Relaxed structures: TiTaCN

Hydrostatic pressure was applied to TiTaCN. The atoms and the lattice relaxed at each pressure.

TiTaCN (R3m), relaxed in LDA (VASP):
{"group": "R3m", "cell": {"a": 3.049, "c": 14.984}, "sites": [["C", "3a", 0, 0, 0.0025], ["N", "3a", 0, 0, 0.4985], ["Ta", "3a", 0, 0, 0.2524], ["Ti", "3a", 0, 0, 0.7466]]}

TiTaCN (R3m), at 2 GPa, relaxed in LDA (VASP):
{"group": "R3m", "cell": {"a": 3.043, "c": 14.951}, "sites": [["C", "3a", 0, 0, 0.0026], ["N", "3a", 0, 0, 0.4984], ["Ta", "3a", 0, 0, 0.2523], ["Ti", "3a", 0, 0, 0.7467]]}

TiTaCN (R3m), at 2 GPa, relaxed in r2SCAN (VASP):
{"group": "R3m", "cell": {"a": 3.078, "c": 15.172}, "sites": [["C", "3a", 0, 0, 0.9981], ["N", "3a", 0, 0, 0.5007], ["Ta", "3a", 0, 0, 0.7469], ["Ti", "3a", 0, 0, 0.2543]]}

TiTaCN (R3m), at 4 GPa, relaxed in LDA (VASP):
{"group": "R3m", "cell": {"a": 3.037, "c": 14.919}, "sites": [["C", "3a", 0, 0, 0.0027], ["N", "3a", 0, 0, 0.4982], ["Ta", "3a", 0, 0, 0.2523], ["Ti", "3a", 0, 0, 0.7468]]}

TiTaCN (R3m), at 4 GPa, relaxed in r2SCAN (VASP):
{"group": "R3m", "cell": {"a": 3.072, "c": 15.138}, "sites": [["C", "3a", 0, 0, 0.002], ["N", "3a", 0, 0, 0.4992], ["Ta", "3a", 0, 0, 0.253], ["Ti", "3a", 0, 0, 0.7458]]}

TiTaCN (R3m), at 6 GPa, relaxed in LDA (VASP):
{"group": "R3m", "cell": {"a": 3.032, "c": 14.888}, "sites": [["C", "3a", 0, 0, 0.9972], ["N", "3a", 0, 0, 0.5019], ["Ta", "3a", 0, 0, 0.7478], ["Ti", "3a", 0, 0, 0.2531]]}

TiTaCN (R3m), at 6 GPa, relaxed in r2SCAN (VASP):
{"group": "R3m", "cell": {"a": 3.066, "c": 15.105}, "sites": [["C", "3a", 0, 0, 0.9979], ["N", "3a", 0, 0, 0.5009], ["Ta", "3a", 0, 0, 0.747], ["Ti", "3a", 0, 0, 0.2542]]}
